Relaxed structures: F

In pure F at 2 GPa, every F atom was replaced by Cl or Br. Each began in the structure of F, and the atoms and the lattice relaxed at 2 GPa within its symmetry.

F (Fmmm), at 2 GPa, relaxed in r2SCAN+D3(BJ) (our DFT code) (doubtful):
{"group": "Fmmm", "cell": {"a": 2.945, "b": 4.903, "c": 6.847}, "sites": [["F", "8i", 0, 0, 0.1021]]}

F (Fmmm), at 2 GPa, relaxed in rVV10 (VASP):
{"group": "Fmmm", "cell": {"a": 2.943, "b": 4.851, "c": 6.725}, "sites": [["F", "8i", 0, 0, 0.1081]]}

F (Fmmm), at 2 GPa, relaxed in LDA (GPAW):
{"group": "Fmmm", "cell": {"a": 2.836, "b": 4.702, "c": 6.464}, "sites": [["F", "8i", 0, 0, 0.1084]]}

F (Fmmm), at 2 GPa, relaxed in vdW-DF3-opt2 (Quantum ESPRESSO):
{"group": "Fmmm", "cell": {"a": 2.978, "b": 4.909, "c": 6.803}, "sites": [["F", "8i", 0, 0, 0.105]]}

F (Fmmm), at 2 GPa, relaxed in HSE06+D3(BJ) (our DFT code):
{"group": "Fmmm", "cell": {"a": 3.098, "b": 5.028, "c": 7.049}, "sites": [["F", "8i", 0, 0, 0.0976]]}

F (Fmmm), at 2 GPa, relaxed in rev-vdW-DF2 (CP2K):
{"group": "Fmmm", "cell": {"a": 3.023, "b": 4.93, "c": 6.909}, "sites": [["F", "8i", 0, 0, 0.1037]]}

Cl (Fmmm), at 2 GPa, relaxed in r2SCAN+D3(BJ) (our DFT code) (doubtful):
{"group": "Fmmm", "cell": {"a": 3.697, "b": 6.13, "c": 8.8}, "sites": [["Cl", "8i", 0, 0, 0.1137]]}

Cl (Fmmm), at 2 GPa, relaxed in rVV10 (VASP):
{"group": "Fmmm", "cell": {"a": 3.68, "b": 6.079, "c": 8.776}, "sites": [["Cl", "8i", 0, 0, 0.1159]]}

Cl (Fmmm), at 2 GPa, relaxed in LDA (GPAW):
{"group": "Fmmm", "cell": {"a": 3.507, "b": 5.944, "c": 8.458}, "sites": [["Cl", "8i", 0, 0, 0.1199]]}

Cl (Fmmm), at 2 GPa, relaxed in vdW-DF3-opt2 (Quantum ESPRESSO):
{"group": "Fmmm", "cell": {"a": 3.651, "b": 6.069, "c": 8.73}, "sites": [["Cl", "8i", 0, 0, 0.1166]]}

Cl (Fmmm), at 2 GPa, relaxed in HSE06+D3(BJ) (our DFT code):
{"group": "Fmmm", "cell": {"a": 3.739, "b": 6.143, "c": 8.85}, "sites": [["Cl", "8i", 0, 0, 0.1118]]}

Cl (Fmmm), at 2 GPa, relaxed in rev-vdW-DF2 (CP2K):
{"group": "Fmmm", "cell": {"a": 3.699, "b": 6.087, "c": 8.762}, "sites": [["Cl", "8i", 0, 0, 0.117]]}

Br (Fmmm), at 2 GPa, relaxed in r2SCAN+D3(BJ) (our DFT code) (doubtful):
{"group": "Fmmm", "cell": {"a": 3.849, "b": 6.542, "c": 9.497}, "sites": [["Br", "8i", 0, 0, 0.1231]]}

Br (Fmmm), at 2 GPa, relaxed in rVV10 (VASP):
{"group": "Fmmm", "cell": {"a": 3.726, "b": 6.606, "c": 9.626}, "sites": [["Br", "8i", 0, 0, 0.1275]]}

Br (Fmmm), at 2 GPa, relaxed in LDA (GPAW):
{"group": "Fmmm", "cell": {"a": 3.573, "b": 6.447, "c": 9.33}, "sites": [["Br", "8i", 0, 0, 0.1293]]}

Br (Fmmm), at 2 GPa, relaxed in vdW-DF3-opt2 (Quantum ESPRESSO):
{"group": "Fmmm", "cell": {"a": 3.675, "b": 6.566, "c": 9.525}, "sites": [["Br", "8i", 0, 0, 0.1276]]}

Br (Fmmm), at 2 GPa, relaxed in HSE06+D3(BJ) (our DFT code):
{"group": "Fmmm", "cell": {"a": 3.948, "b": 6.484, "c": 9.463}, "sites": [["Br", "8i", 0, 0, 0.1206]]}

Br (Fmmm), at 2 GPa, relaxed in rev-vdW-DF2 (CP2K):
{"group": "Fmmm", "cell": {"a": 3.735, "b": 6.527, "c": 9.571}, "sites": [["Br", "8i", 0, 0, 0.1278]]}
